Relaxed structures: SnSi5Ge6

A uniaxial stress strained SnSi5Ge6 along [010]. Positive strain is tensile. The atoms and the rest of the lattice relaxed, so that the only stress is the imposed one.

SnSi5Ge6 (C2), +1% uniaxial strain along [010], relaxed in PBEsol (GPAW):
{"group": "C2", "cell": {"a": 12.572, "b": 5.699, "c": 7.959, "beta": 108.39}, "sites": [["Ge", "4c", 0.0013, 0.7346, 0.2641], ["Ge", "4c", 0.1674, 0.2452, 0.5822], ["Ge", "4c", 0.1767, 0.2704, 0.0895], ["Si", "2b", 0, 0.9975, 0.5], ["Si", "4c", 0.1672, 0.5008, 0.8285], ["Si", "4c", 0.1684, 0.4994, 0.3394], ["Sn", "2a", 0, 0.0018, 0]]}

SnSi5Ge6 (C2), +2% uniaxial strain along [010], relaxed in PBEsol (GPAW):
{"group": "C2", "cell": {"a": 12.538, "b": 5.756, "c": 7.938, "beta": 108.39}, "sites": [["Ge", "4c", 0.0013, 0.7347, 0.2641], ["Ge", "4c", 0.1674, 0.2452, 0.5822], ["Ge", "4c", 0.1767, 0.2704, 0.0895], ["Si", "2b", 0, 0.9973, 0.5], ["Si", "4c", 0.1673, 0.5009, 0.8285], ["Si", "4c", 0.1685, 0.4994, 0.3395], ["Sn", "2a", 0, 0.0018, 0]]}

SnSi5Ge6 (C2), +3% uniaxial strain along [010], relaxed in PBEsol (GPAW):
{"group": "C2", "cell": {"a": 12.505, "b": 5.812, "c": 7.917, "beta": 108.38}, "sites": [["Ge", "4c", 0.0013, 0.7347, 0.2641], ["Ge", "4c", 0.1674, 0.2452, 0.5822], ["Ge", "4c", 0.1767, 0.2703, 0.0895], ["Si", "2b", 0, 0.9971, 0.5], ["Si", "4c", 0.1673, 0.501, 0.8284], ["Si", "4c", 0.1685, 0.4993, 0.3396], ["Sn", "2a", 0, 0.0019, 0]]}

SnSi5Ge6 (C2), +3% uniaxial strain along [010], other dimensions held, relaxed in PBEsol (GPAW):
{"group": "C2", "cell": {"a": 12.607, "b": 5.812, "c": 7.982, "beta": 108.4}, "sites": [["Ge", "4c", 0.0014, 0.7348, 0.264], ["Ge", "4c", 0.1674, 0.2454, 0.5822], ["Ge", "4c", 0.1766, 0.2701, 0.0895], ["Si", "2b", 0, 0.997, 0.5], ["Si", "4c", 0.1673, 0.5011, 0.8285], ["Si", "4c", 0.1685, 0.4994, 0.3394], ["Sn", "2a", 0, 0.0017, 0]]}
